Trigonal ZnSb2S from first principles

ZnSb2S was derived from ZnSb2Te (R3m) by replacing Te by S.

Method
We optimised the atoms and lattice with plane-wave r2SCAN+D3(BJ) in our DFT code, keeping the symmetry. For comparison we relaxed it with the hybrid HSE06+D3(BJ) (our DFT code) and rVV10 (our DFT code).

Computing times, on virtual CPUs of a shared AMD EPYC server
Method | k-points | One run
r2SCAN+D3(BJ) (our DFT code) | 9×9×9 | 64 s on 1 CPU
rVV10 (our DFT code) | 9×9×9 | 55 s on 1 CPU
r2SCAN+D3(BJ) (GPAW, second run) | 9×9×9 | not given
HISS+SOC (our DFT code) | 5×5×5 | 1.9 min on 4 CPUs
HSE06+D3(BJ) (our DFT code) | 4×4×4 | 42 s on 1 CPU
One run is the wall time to compute the 4-atom cell from scratch, at fixed geometry with those k-points, plus any analysis of its bands, orbitals and charges, which differs between methods. Semilocal runs correct the energies, forces and stresses of HSE06+D3(BJ) (our DFT code) for a coarse k-mesh, and a single run's time leaves them out.

Spin-orbit coupling is left out of the properties listed below, though the crystal holds Sb. The formation energy's elemental references include the S8 molecule. HSE06+D3(BJ) (our DFT code): In tests on layered crystals, this functional made a layer's own lattice about 1% too small, and put the layers about 3% too close. The HSE06+D3(BJ) k-mesh is coarse, which can put its gap about 0.1 eV off.

Structure
The crystal is trigonal, R3m (No. 160, hexagonal axes), with a = 3.963 Å, c = 24.127 Å. Its sites are Zn 3a (0, 0, 0.9905); Sb 3a (0, 0, 0.1107), 3a (0, 0, 0.8455); S 3a (0, 0, 0.6411).

Stability
At 0 K, r2SCAN+D3(BJ) finds no imaginary vibration at the zone centre.

Properties
Property | Method and value
Band gap (eV) | r2SCAN+D3(BJ) gives 0.71, HSE06+D3(BJ) gives 0.78, rVV10 gives 0.24
Formation energy (eV/atom) | r2SCAN+D3(BJ) gives −0.342, HSE06+D3(BJ) gives −0.319, rVV10 gives −0.297
Volume per atom (Å³) | r2SCAN+D3(BJ) gives 27.35, HSE06+D3(BJ) gives 26.01, rVV10 gives 28.58
Bulk modulus (GPa) | rVV10 gives 33
Harmonic-mean electron mass (m_e) | r2SCAN+D3(BJ) gives 0.263, HSE06+D3(BJ) gives 0.243
Harmonic-mean hole mass (m_e) | r2SCAN+D3(BJ) gives 0.25, HSE06+D3(BJ) gives 0.23

In r2SCAN+D3(BJ) the gap is indirect; the valence edge is mainly Sb p and S p; the conduction edge is mainly Sb p. OptB88-vdW in the program VASP disagrees on the harmonic-mean electron mass, giving 0.068 m_e.